Relaxed structures: W4MoN5

Hydrostatic pressure was applied to W4MoN5. The atoms and the lattice relaxed at each pressure.

W4MoN5 (Cm), relaxed in r2SCAN (VASP):
{"group": "Cm", "cell": {"a": 12.566, "b": 2.859, "c": 5.745, "beta": 97.17}, "sites": [["Mo", "2a", 0.0016, 0.5, 0.5026], ["N", "2a", 0.0354, 0.5, 0.1281], ["N", "2a", 0.1382, 0, 0.5288], ["N", "2a", 0.2325, 0.5, 0.9323], ["N", "2a", 0.332, 0, 0.3343], ["N", "2a", 0.4284, 0.5, 0.7438], ["W", "2a", 0.0977, 0, 0.8926], ["W", "2a", 0.2001, 0.5, 0.2988], ["W", "2a", 0.3008, 0, 0.7026], ["W", "2a", 0.3999, 0.5, 0.1028]]}

W4MoN5 (Cm), relaxed in revPBE (SIESTA):
{"group": "Cm", "cell": {"a": 12.646, "b": 2.879, "c": 5.781, "beta": 97.12}, "sites": [["Mo", "2a", 0.0012, 0.5, 0.501], ["N", "2a", 0.0353, 0.5, 0.1278], ["N", "2a", 0.138, 0, 0.5295], ["N", "2a", 0.2329, 0.5, 0.9324], ["N", "2a", 0.3315, 0, 0.3344], ["N", "2a", 0.4289, 0.5, 0.7436], ["W", "2a", 0.098, 0, 0.8929], ["W", "2a", 0.1996, 0.5, 0.2988], ["W", "2a", 0.3012, 0, 0.7027], ["W", "2a", 0.4001, 0.5, 0.1036]]}

W4MoN5 (Cm), at 4 GPa, relaxed in r2SCAN (VASP):
{"group": "Cm", "cell": {"a": 12.531, "b": 2.849, "c": 5.724, "beta": 97.19}, "sites": [["Mo", "2a", 0.4987, 0, 0.4977], ["N", "2a", 0.0711, 0, 0.2569], ["N", "2a", 0.1681, 0.5, 0.6657], ["N", "2a", 0.2673, 0, 0.0677], ["N", "2a", 0.362, 0.5, 0.4708], ["N", "2a", 0.4647, 0, 0.8717], ["W", "2a", 0.1, 0, 0.8969], ["W", "2a", 0.1992, 0.5, 0.2976], ["W", "2a", 0.3001, 0, 0.7012], ["W", "2a", 0.4021, 0.5, 0.107]]}

W4MoN5 (Cm), at 4 GPa, relaxed in PBE (VASP):
{"group": "Cm", "cell": {"a": 12.572, "b": 2.86, "c": 5.742, "beta": 97.14}, "sites": [["Mo", "2a", 0.4992, 0, 0.4989], ["N", "2a", 0.0705, 0, 0.2576], ["N", "2a", 0.1684, 0.5, 0.6657], ["N", "2a", 0.267, 0, 0.0676], ["N", "2a", 0.3625, 0.5, 0.4699], ["N", "2a", 0.4649, 0, 0.8718], ["W", "2a", 0.0997, 0, 0.8965], ["W", "2a", 0.199, 0.5, 0.2979], ["W", "2a", 0.3004, 0, 0.701], ["W", "2a", 0.4016, 0.5, 0.1063]]}

W4MoN5 (Cm), at 4 GPa, relaxed in revPBE (SIESTA):
{"group": "Cm", "cell": {"a": 12.609, "b": 2.868, "c": 5.757, "beta": 97.14}, "sites": [["Mo", "2a", 0.0009, 0.5, 0.5012], ["N", "2a", 0.0351, 0.5, 0.128], ["N", "2a", 0.1378, 0, 0.53], ["N", "2a", 0.233, 0.5, 0.9323], ["N", "2a", 0.3314, 0, 0.3342], ["N", "2a", 0.4294, 0.5, 0.7426], ["W", "2a", 0.0983, 0, 0.8933], ["W", "2a", 0.1995, 0.5, 0.2989], ["W", "2a", 0.3011, 0, 0.7024], ["W", "2a", 0.4002, 0.5, 0.1037]]}

W4MoN5 (Cm), at 8 GPa, relaxed in r2SCAN (VASP):
{"group": "Cm", "cell": {"a": 12.498, "b": 2.838, "c": 5.703, "beta": 97.21}, "sites": [["Mo", "2a", 0.0009, 0.5, 0.5016], ["N", "2a", 0.0351, 0.5, 0.1283], ["N", "2a", 0.1377, 0, 0.5298], ["N", "2a", 0.2329, 0.5, 0.9324], ["N", "2a", 0.3317, 0, 0.3343], ["N", "2a", 0.4294, 0.5, 0.7425], ["W", "2a", 0.0983, 0, 0.8936], ["W", "2a", 0.1998, 0.5, 0.2988], ["W", "2a", 0.3009, 0, 0.7021], ["W", "2a", 0.4002, 0.5, 0.1034]]}

W4MoN5 (Cm), at 8 GPa, relaxed in PBE (VASP):
{"group": "Cm", "cell": {"a": 12.536, "b": 2.849, "c": 5.722, "beta": 97.17}, "sites": [["Mo", "2a", 0.0007, 0.5, 0.5011], ["N", "2a", 0.0349, 0.5, 0.1284], ["N", "2a", 0.1373, 0, 0.5303], ["N", "2a", 0.233, 0.5, 0.9324], ["N", "2a", 0.3315, 0, 0.3343], ["N", "2a", 0.4298, 0.5, 0.7419], ["W", "2a", 0.0985, 0, 0.8938], ["W", "2a", 0.1995, 0.5, 0.2989], ["W", "2a", 0.301, 0, 0.702], ["W", "2a", 0.4003, 0.5, 0.1036]]}

W4MoN5 (Cm), at 8 GPa, relaxed in revPBE (SIESTA):
{"group": "Cm", "cell": {"a": 12.571, "b": 2.857, "c": 5.736, "beta": 97.18}, "sites": [["Mo", "2a", 0.4993, 0, 0.499], ["N", "2a", 0.0703, 0, 0.258], ["N", "2a", 0.1686, 0.5, 0.6658], ["N", "2a", 0.2669, 0, 0.0676], ["N", "2a", 0.3625, 0.5, 0.4697], ["N", "2a", 0.4651, 0, 0.8718], ["W", "2a", 0.0997, 0, 0.8964], ["W", "2a", 0.1989, 0.5, 0.2979], ["W", "2a", 0.3006, 0, 0.7011], ["W", "2a", 0.4015, 0.5, 0.1062]]}

W4MoN5 (Cm), at 12 GPa, relaxed in r2SCAN (VASP):
{"group": "Cm", "cell": {"a": 12.466, "b": 2.829, "c": 5.685, "beta": 97.24}, "sites": [["Mo", "2a", 0.0008, 0.5, 0.5014], ["N", "2a", 0.035, 0.5, 0.1285], ["N", "2a", 0.1375, 0, 0.53], ["N", "2a", 0.2329, 0.5, 0.9324], ["N", "2a", 0.3316, 0, 0.3344], ["N", "2a", 0.4296, 0.5, 0.7421], ["W", "2a", 0.0984, 0, 0.8938], ["W", "2a", 0.1997, 0.5, 0.2987], ["W", "2a", 0.3009, 0, 0.702], ["W", "2a", 0.4002, 0.5, 0.1035]]}

W4MoN5 (Cm), at 12 GPa, relaxed in PBE (VASP):
{"group": "Cm", "cell": {"a": 12.502, "b": 2.839, "c": 5.702, "beta": 97.2}, "sites": [["Mo", "2a", 0.0006, 0.5, 0.501], ["N", "2a", 0.0348, 0.5, 0.1285], ["N", "2a", 0.1371, 0, 0.5304], ["N", "2a", 0.2331, 0.5, 0.9324], ["N", "2a", 0.3316, 0, 0.3343], ["N", "2a", 0.43, 0.5, 0.7415], ["W", "2a", 0.0986, 0, 0.894], ["W", "2a", 0.1995, 0.5, 0.2989], ["W", "2a", 0.301, 0, 0.7019], ["W", "2a", 0.4004, 0.5, 0.1037]]}

W4MoN5 (Cm), at 12 GPa, relaxed in revPBE (SIESTA):
{"group": "Cm", "cell": {"a": 12.537, "b": 2.847, "c": 5.716, "beta": 97.21}, "sites": [["Mo", "2a", 0.0006, 0.5, 0.5008], ["N", "2a", 0.0348, 0.5, 0.1284], ["N", "2a", 0.1373, 0, 0.5305], ["N", "2a", 0.2332, 0.5, 0.9324], ["N", "2a", 0.3314, 0, 0.3343], ["N", "2a", 0.43, 0.5, 0.7416], ["W", "2a", 0.0986, 0, 0.8939], ["W", "2a", 0.1993, 0.5, 0.2989], ["W", "2a", 0.3012, 0, 0.7021], ["W", "2a", 0.4003, 0.5, 0.1038]]}
